Crystal record: Ga3AlPBi3 (Amm2)

Ga3AlPBi3 was built from Ga3AlPAs3 (Amm2; itself made from GaAs by substitution) by replacing As by Bi.

How was it computed?
r2SCAN: meta-GGA DFT (our DFT code), gave the structure
PBEsol: plane-wave DFT (our DFT code), relaxed for itself
PET-OMat-S: machine-learned potential, relaxed for itself
HISS: hybrid DFT (our DFT code), relaxed for itself

Computing times, on virtual CPUs of a shared AMD EPYC server
Method | k-points | One run
r2SCAN (our DFT code) | 10×6×6 | 2.8 min on 1 CPU
PBEsol (our DFT code) | 10×6×6 | 1.7 min on 1 CPU
rSCAN (VASP) | 10×6×6 | not given
TASK (VASP) | 10×6×6 | not given
HSE06 (our DFT code) | 10×6×6 | 2.6 min on 12 CPUs
HISS (our DFT code) | 10×6×6 | 2.7 min on 12 CPUs
PET-OMat-S | n/a | under 1 s on 1 CPU
One run is the wall time to compute the 8-atom cell from scratch, at fixed geometry with those k-points, plus any analysis of its bands, orbitals and charges, which differs between methods.

The formation energy's elemental references include orthorhombic P. HISS tends to make a metal's bands too wide and its moments too large, so a GGA is often nearer to measurement. HISS is a doubly range-separated hybrid on PBE, with exact exchange only at middle range. The density of states is a broadened average over interpolated bands, and can be 20% or more from the value at the Fermi level itself.

What does the calculation predict?
Property | Method and value
Formation energy (eV/atom) | r2SCAN gives −0.044, PBEsol gives 0.041, PET-OMat-S gives 0.024
Volume per atom (Å³) | r2SCAN gives 28.94, PBEsol gives 28.66, PET-OMat-S gives 30.30, HISS gives 28.26
Bulk modulus (GPa) | PBEsol gives 47, PET-OMat-S gives 40
Density of states at E_F (states/eV per atom) | r2SCAN gives 0.07, PBEsol gives 0.13
Shear modulus (GPa) | PBEsol gives 22, PET-OMat-S gives 22
Debye temperature from elasticity (K) | PBEsol gives 199, PET-OMat-S gives 200
Highest phonon at Γ (cm⁻¹) | r2SCAN gives 322, PBEsol gives 312, PET-OMat-S gives 302

It has no band gap in r2SCAN.

What is known of its stability?
At 0 K, r2SCAN finds no imaginary vibration at the zone centre.

Where are the atoms?
The crystal is orthorhombic, Amm2 (No. 38), with a = 4.334 Å, b = 8.678 Å, c = 12.311 Å. Its sites are Al 2a (0, 0, 0.9999); P 2b (1/2, 0, 0.3748); Ga 4e (1/2, 0.228, 0.2589), 2a (0, 0, 0.4836); Bi 4d (0, 0.251, 0.1258), 2b (1/2, 0, 0.8722).